Relaxed structures: TaNbTe2Se2

In a sheet of TaNbTe2Se2, a fraction x of the Nb atoms was replaced by Sn. Every composition used one cell of 12 atoms with 2 of these sites, and the atoms and the in-plane lattice relaxed.

A sheet of Ta2NbSnTe4Se4, unstable to distortion according to a learned potential, relaxed in PBE (VASP):
12
Lattice="0 -6.7308 0 6.8153 3.3654 0 0 0 16.6508" pbc="T T F"
Te 4.682 -3.274 6.434
Te 4.682 -0.092 6.434
Se 0.854 -5.048 6.546
Se 1.159 -1.683 6.661
Sn 2.875 -5.048 8.325
Ta 0.013 -3.36 8.325
Nb 3.223 -1.683 8.325
Ta 0.013 -0.005 8.325
Se 1.159 -1.683 9.99
Se 0.854 -5.048 10.105
Te 4.682 -3.274 10.217
Te 4.682 -0.092 10.217

A sheet of TaSnTe2Se2, relaxed in PBE (VASP):
12
Lattice="0 -6.8284 0 7.3299 3.4142 0 0 0 16.6542" pbc="T T F"
Te 5.215 -3.414 6.402
Te 5.215 0 6.402
Se 0.96 -5.121 6.64
Se 0.96 -1.707 6.64
Sn 3.237 -5.121 8.327
Ta 7.271 -3.414 8.327
Sn 3.237 -1.707 8.327
Ta 7.271 0 8.327
Se 0.96 -5.121 10.014
Se 0.96 -1.707 10.014
Te 5.215 -3.414 10.253
Te 5.215 0 10.253
